Relaxed structures: Pt3Cu2

One point defect at a time was put into Pt3Cu2: Cu vacancy; Cu-on-Pt antisite (next to 4 Cu and 8 Pt); Pt vacancy (next to 6 Cu and 6 Pt). The perfect cell has 30 atoms. Its lattice was held, and the atoms relaxed.

A neutral Cu vacancy in Pt3Cu2 (P4/m), 30-atom cell, relaxed in r2SCAN:
29
Lattice="6.1177 0 0 0 6.1177 0 0 0 11.1516" pbc="T T T"
Pt 3.681 1.182 0.013
Pt 1.178 2.453 0.039
Pt 4.952 3.688 0.019
Pt 2.416 4.925 0.035
Pt 0.006 6.102 0.024
Cu 1.811 0.6 1.859
Cu 5.519 1.816 1.859
Pt 3.07 3.072 1.859
Cu 4.305 5.508 1.859
Pt 3.681 1.182 3.704
Pt 1.178 2.453 3.678
Pt 4.952 3.688 3.698
Pt 2.416 4.925 3.682
Pt 0.006 6.102 3.693
Cu 1.819 0.603 5.56
Cu 5.523 1.822 5.564
Pt 3.055 3.063 5.559
Cu 0.604 4.295 5.563
Cu 4.292 5.513 5.564
Pt 6.116 0 7.434
Pt 3.681 1.187 7.434
Pt 1.191 2.442 7.434
Pt 4.928 3.678 7.434
Pt 2.435 4.935 7.434
Cu 1.819 0.603 9.309
Cu 5.523 1.822 9.305
Pt 3.055 3.063 9.31
Cu 0.604 4.295 9.305
Cu 4.292 5.513 9.305

A neutral Cu vacancy in Pt3Cu2 (P4/m), 30-atom cell, relaxed in PBEsol:
29
Lattice="6.0937 0 0 0 6.0937 0 0 0 11.052" pbc="T T T"
Pt 3.666 1.178 0.01
Pt 1.175 2.444 0.038
Pt 4.931 3.673 0.024
Pt 2.406 4.904 0.038
Pt 0.007 6.077 0.029
Cu 1.808 0.602 1.842
Cu 5.494 1.809 1.842
Pt 3.053 3.057 1.842
Cu 4.284 5.486 1.842
Pt 1.175 2.444 3.646
Pt 2.406 4.904 3.646
Pt 3.666 1.178 3.674
Pt 4.931 3.673 3.66
Pt 0.007 6.077 3.655
Cu 1.812 0.602 5.509
Cu 5.501 1.815 5.514
Pt 3.044 3.052 5.509
Cu 0.602 4.278 5.513
Cu 4.276 5.49 5.513
Pt 6.092 0 7.368
Pt 3.666 1.185 7.368
Pt 1.189 2.433 7.368
Pt 4.908 3.663 7.368
Pt 2.426 4.914 7.368
Cu 1.812 0.602 9.227
Cu 5.501 1.815 9.222
Pt 3.044 3.052 9.227
Cu 0.602 4.278 9.223
Cu 4.276 5.49 9.223

A neutral Cu-on-Pt antisite (next to 4 Cu and 8 Pt) in Pt3Cu2 (P4/m), 30-atom cell, relaxed in r2SCAN:
{"group": "P4/m", "cell": {"a": 6.118, "c": 11.152}, "sites": [["Cu", "1c", 0.5, 0.5, 0], ["Cu", "4j", 0.0985, 0.7012, 0], ["Cu", "8l", 0.0994, 0.7019, 0.3315], ["Pt", "1b", 0, 0, 0.5], ["Pt", "2g", 0, 0, 0.1656], ["Pt", "2h", 0.5, 0.5, 0.3313], ["Pt", "4k", 0.1934, 0.3983, 0.5], ["Pt", "8l", 0.1973, 0.3991, 0.1626]]}

A neutral Cu-on-Pt antisite (next to 4 Cu and 8 Pt) in Pt3Cu2 (P4/m), 30-atom cell, relaxed in PBEsol:
{"group": "P4/m", "cell": {"a": 6.094, "c": 11.052}, "sites": [["Cu", "1c", 0.5, 0.5, 0], ["Cu", "4j", 0.0988, 0.701, 0], ["Cu", "8l", 0.0991, 0.7018, 0.3315], ["Pt", "1b", 0, 0, 0.5], ["Pt", "2g", 0, 0, 0.1653], ["Pt", "2h", 0.5, 0.5, 0.3314], ["Pt", "4k", 0.1938, 0.3983, 0.5], ["Pt", "8l", 0.1974, 0.3992, 0.1628]]}

A neutral Pt vacancy (next to 6 Cu and 6 Pt) in Pt3Cu2 (P4/m), 30-atom cell, relaxed in r2SCAN:
29
Lattice="6.1177 0 0 0 6.1177 0 0 0 11.1516" pbc="T T T"
Pt 0.028 0.012 0
Pt 3.7 1.194 0
Pt 4.958 3.642 0
Pt 2.424 4.937 0
Cu 1.813 0.64 1.813
Cu 5.54 1.839 1.818
Pt 2.993 3.039 1.78
Cu 0.614 4.262 1.816
Cu 4.302 5.502 1.848
Pt 0.004 0.01 3.691
Pt 3.67 1.195 3.693
Pt 1.185 2.437 3.697
Pt 4.936 3.684 3.692
Pt 2.436 4.922 3.695
Cu 1.827 0.602 5.576
Cu 5.509 1.819 5.576
Pt 3.073 3.067 5.576
Cu 0.596 4.3 5.576
Cu 4.299 5.519 5.576
Pt 0.004 0.01 7.461
Pt 3.67 1.195 7.458
Pt 1.185 2.437 7.455
Pt 4.936 3.684 7.46
Pt 2.436 4.922 7.457
Cu 1.813 0.64 9.338
Cu 5.54 1.839 9.333
Cu 0.614 4.262 9.335
Cu 4.302 5.502 9.303
Pt 2.993 3.039 9.371

A neutral Pt vacancy (next to 6 Cu and 6 Pt) in Pt3Cu2 (P4/m), 30-atom cell, relaxed in PBEsol:
29
Lattice="6.0937 0 0 0 6.0937 0 0 0 11.052" pbc="T T T"
Pt 0.027 0.01 0
Pt 3.687 1.189 0
Pt 4.931 3.631 0
Pt 2.414 4.918 0
Cu 1.807 0.643 1.797
Cu 5.523 1.834 1.801
Pt 2.982 3.028 1.767
Cu 0.615 4.243 1.8
Cu 4.282 5.479 1.831
Pt 0.004 0.009 3.654
Pt 3.657 1.191 3.66
Pt 1.183 2.428 3.673
Pt 4.913 3.667 3.655
Pt 2.426 4.902 3.663
Cu 1.82 0.598 5.526
Cu 5.484 1.81 5.526
Pt 3.064 3.055 5.526
Cu 0.59 4.284 5.526
Cu 4.283 5.495 5.526
Pt 0.004 0.009 7.398
Pt 3.657 1.191 7.392
Pt 1.183 2.428 7.379
Pt 4.913 3.667 7.397
Pt 2.426 4.902 7.389
Cu 4.282 5.479 9.221
Cu 1.807 0.643 9.255
Cu 5.523 1.834 9.251
Pt 2.982 3.028 9.285
Cu 0.615 4.243 9.252
